Relaxed structures: Mg2Ge

In Mg2Ge, one Mg atom in 16 was replaced by Zr or Hf. All runs used one cell of 24 atoms, in which the atoms and the lattice relaxed.

Zr substituting for Mg in Mg2Ge (Fm-3m), 1 in 16, spin-polarized, relaxed in r2SCAN (our DFT code):
{"group": "F-43m", "cell": {"a": 12.757}, "sites": [["Ge", "16e", 0.1246, 0.1246, 0.1246], ["Ge", "16e", 0.1249, 0.1249, 0.6249], ["Mg", "4b", 0, 0, 0.5], ["Mg", "4c", 0.25, 0.25, 0.25], ["Mg", "4d", 0.25, 0.25, 0.75], ["Mg", "24f", 0, 0, 0.2526], ["Mg", "24g", 0.0017, 0.25, 0.75], ["Zr", "4a", 0, 0, 0]]}

Zr substituting for Mg in Mg2Ge (Fm-3m), 1 in 16, spin-polarized, relaxed in PBEsol (our DFT code):
{"group": "F-43m", "cell": {"a": 12.734}, "sites": [["Ge", "16e", 0.1237, 0.1237, 0.1237], ["Ge", "16e", 0.1248, 0.1248, 0.6248], ["Mg", "4b", 0, 0, 0.5], ["Mg", "4c", 0.25, 0.25, 0.25], ["Mg", "4d", 0.25, 0.25, 0.75], ["Mg", "24f", 0, 0, 0.2528], ["Mg", "24g", 0.0021, 0.25, 0.75], ["Zr", "4a", 0, 0, 0]]}

Zr substituting for Mg in Mg2Ge (Fm-3m), 1 in 16, spin-polarized, relaxed in AM05 (VASP):
{"group": "F-43m", "cell": {"a": 12.758}, "sites": [["Ge", "16e", 0.1236, 0.1236, 0.1236], ["Ge", "16e", 0.1248, 0.1248, 0.6248], ["Mg", "4b", 0, 0, 0.5], ["Mg", "4c", 0.25, 0.25, 0.25], ["Mg", "4d", 0.25, 0.25, 0.75], ["Mg", "24f", 0, 0, 0.2529], ["Mg", "24g", 0.0022, 0.25, 0.75], ["Zr", "4a", 0, 0, 0]]}

Hf substituting for Mg in Mg2Ge (Fm-3m), 1 in 16, spin-polarized, relaxed in r2SCAN (our DFT code):
{"group": "F-43m", "cell": {"a": 12.738}, "sites": [["Ge", "16e", 0.1237, 0.1237, 0.1237], ["Ge", "16e", 0.1249, 0.1249, 0.6249], ["Hf", "4a", 0, 0, 0], ["Mg", "4b", 0, 0, 0.5], ["Mg", "4c", 0.25, 0.25, 0.25], ["Mg", "4d", 0.25, 0.25, 0.75], ["Mg", "24f", 0, 0, 0.2526], ["Mg", "24g", 0.0021, 0.25, 0.75]]}

Hf substituting for Mg in Mg2Ge (Fm-3m), 1 in 16, spin-polarized, relaxed in PBEsol (our DFT code):
{"group": "F-43m", "cell": {"a": 12.719}, "sites": [["Ge", "16e", 0.1229, 0.1229, 0.1229], ["Ge", "16e", 0.1248, 0.1248, 0.6248], ["Hf", "4a", 0, 0, 0], ["Mg", "4b", 0, 0, 0.5], ["Mg", "4c", 0.25, 0.25, 0.25], ["Mg", "4d", 0.25, 0.25, 0.75], ["Mg", "24f", 0, 0, 0.253], ["Mg", "24g", 0.0025, 0.25, 0.75]]}

Hf substituting for Mg in Mg2Ge (Fm-3m), 1 in 16, spin-polarized, relaxed in AM05 (VASP) (doubtful):
{"group": "F-43m", "cell": {"a": 12.74}, "sites": [["Ge", "16e", 0.1228, 0.1228, 0.1228], ["Ge", "16e", 0.1249, 0.1249, 0.6249], ["Hf", "4a", 0, 0, 0], ["Mg", "4b", 0, 0, 0.5], ["Mg", "4c", 0.25, 0.25, 0.25], ["Mg", "4d", 0.25, 0.25, 0.75], ["Mg", "24f", 0, 0, 0.2534], ["Mg", "24g", 0.0029, 0.25, 0.75]]}
